Relaxed structures: MnFe3PdNi

In MnFe3PdNi, one Pd atom in 6 was replaced by Co, Ag or Au. All runs used one cell of 36 atoms, in which the atoms and the lattice relaxed.

MnFe3PdNi (Pm), spin-polarized, relaxed in r2SCAN:
{"group": "Pm", "cell": {"a": 4.617, "b": 2.633, "c": 6.344, "beta": 91.96}, "sites": [["Fe", "1a", 0.0021, 0, 0.0161], ["Fe", "1a", 0.3223, 0, 0.3369], ["Fe", "1a", 0.6768, 0, 0.6476], ["Mn", "1b", 0.5111, 0.5, 0.0011], ["Ni", "1b", 0.8206, 0.5, 0.3253], ["Pd", "1b", 0.1671, 0.5, 0.6731]]}

Co substituting for Pd in MnFe3PdNi (Pm), 1 in 6, spin-polarized, relaxed in r2SCAN:
36
Lattice="4.5869 0 -6.2067 0 -7.9044 0 -4.5827 0 -6.4191" pbc="T T T"
Co 0.762 -6.587 -10.571
Pd 0.762 -3.965 -10.537
Pd 0.762 -1.305 -10.537
Fe -1.452 -7.867 -10.443
Fe -1.452 -5.307 -10.443
Fe -1.481 -2.635 -10.435
Fe 1.466 -7.864 -8.455
Fe 1.466 -5.31 -8.455
Ni -0.794 -6.587 -8.407
Ni -0.822 -3.951 -8.388
Fe 1.48 -2.635 -8.406
Ni -0.822 -1.318 -8.388
Fe -4.551 -7.854 -6.456
Fe -4.551 -5.32 -6.456
Fe 0.016 -5.265 -6.439
Mn -2.246 -3.954 -6.361
Fe 0.013 -2.635 -6.416
Mn -2.246 -1.315 -6.361
Fe 0.016 -0.005 -6.439
Mn -2.246 -6.587 -6.337
Mn 2.347 -6.587 -6.285
Mn 2.349 -3.961 -6.27
Mn 2.349 -1.308 -6.27
Pd 0.755 -6.587 -4.251
Pd 0.755 -3.959 -4.237
Pd 0.755 -1.311 -4.237
Fe -1.522 -7.872 -4.123
Fe -1.522 -5.302 -4.123
Fe -1.487 -2.635 -4.094
Fe 1.484 -7.894 -2.087
Ni -0.8 -6.587 -2.066
Fe 1.484 -5.28 -2.087
Ni -0.808 -3.967 -2.053
Fe 1.478 -2.635 -2.099
Ni -0.808 -1.302 -2.053
Fe 0.012 -2.635 -0.098

Co substituting for Pd in MnFe3PdNi (Pm), 1 in 6, spin-polarized, relaxed in PBEsol (doubtful):
36
Lattice="4.424 0 -6.08 0 -7.5733 0 -4.3814 0 -6.2597" pbc="T T T"
Fe -1.381 -7.532 -10.312
Co 0.779 -6.311 -10.282
Fe -1.381 -5.09 -10.312
Pd 0.777 -3.815 -10.276
Fe -1.424 -2.524 -10.312
Pd 0.777 -1.234 -10.276
Fe -2.881 -7.571 -8.212
Fe 1.501 -7.543 -8.174
Ni -0.714 -6.311 -8.241
Fe -2.881 -5.051 -8.212
Fe 1.501 -5.079 -8.174
Ni -0.732 -3.786 -8.224
Fe -2.888 -2.524 -8.217
Ni -0.732 -1.262 -8.224
Fe 1.516 -2.524 -8.135
Fe -0.018 -7.571 -6.247
Mn -2.179 -6.311 -6.203
Mn 2.237 -6.311 -6.15
Fe -0.018 -5.051 -6.247
Mn -2.157 -3.788 -6.227
Fe -0.012 -2.524 -6.24
Mn -2.157 -1.261 -6.227
Mn 2.244 -3.797 -6.146
Mn 2.244 -1.252 -6.146
Fe -1.49 -7.533 -4.138
Pd 0.754 -6.311 -4.104
Fe -1.49 -5.09 -4.138
Pd 0.755 -3.793 -4.103
Fe -1.447 -2.524 -4.129
Pd 0.755 -1.256 -4.103
Ni -0.743 -6.311 -2.041
Ni -0.752 -3.796 -2.044
Ni -0.752 -1.253 -2.044
Fe -0.031 -2.524 -0.068
Fe -0.014 -7.541 -0.028
Fe -0.014 -5.081 -0.028

Au substituting for Pd in MnFe3PdNi (Pm), 1 in 6, spin-polarized, relaxed in r2SCAN:
36
Lattice="4.5858 0 -6.2236 0 -7.9039 0 -4.6638 0 -6.496" pbc="T T T"
Au 0.715 -6.587 -10.613
Pd 0.706 -3.941 -10.616
Pd 0.706 -1.329 -10.616
Fe -1.575 -5.26 -10.523
Fe -1.563 -2.635 -10.519
Fe -1.575 -0.009 -10.523
Ni -0.884 -6.587 -8.456
Ni -0.885 -3.951 -8.451
Fe 1.437 -2.635 -8.45
Ni -0.885 -1.319 -8.451
Fe 1.442 -5.254 -8.436
Fe 1.442 -0.015 -8.436
Mn -2.283 -6.587 -6.46
Fe -0.026 -5.264 -6.453
Fe -0.027 -2.635 -6.459
Fe -0.026 -0.005 -6.453
Mn -2.299 -3.951 -6.439
Mn -2.299 -1.319 -6.439
Mn 2.321 -6.587 -6.297
Mn 2.326 -3.95 -6.293
Mn 2.326 -1.319 -6.293
Pd 0.745 -6.587 -4.256
Pd 0.749 -3.95 -4.255
Pd 0.749 -1.319 -4.255
Fe -1.503 -5.255 -4.161
Fe -1.519 -2.635 -4.171
Fe -1.503 -0.014 -4.161
Ni -0.844 -6.587 -2.094
Fe 1.472 -5.267 -2.103
Ni -0.847 -3.947 -2.098
Fe 1.473 -2.635 -2.097
Ni -0.847 -1.322 -2.098
Fe 1.472 -0.002 -2.103
Fe 0.005 -5.253 -0.12
Fe 0.011 -2.635 -0.102
Fe 0.005 -0.016 -0.12
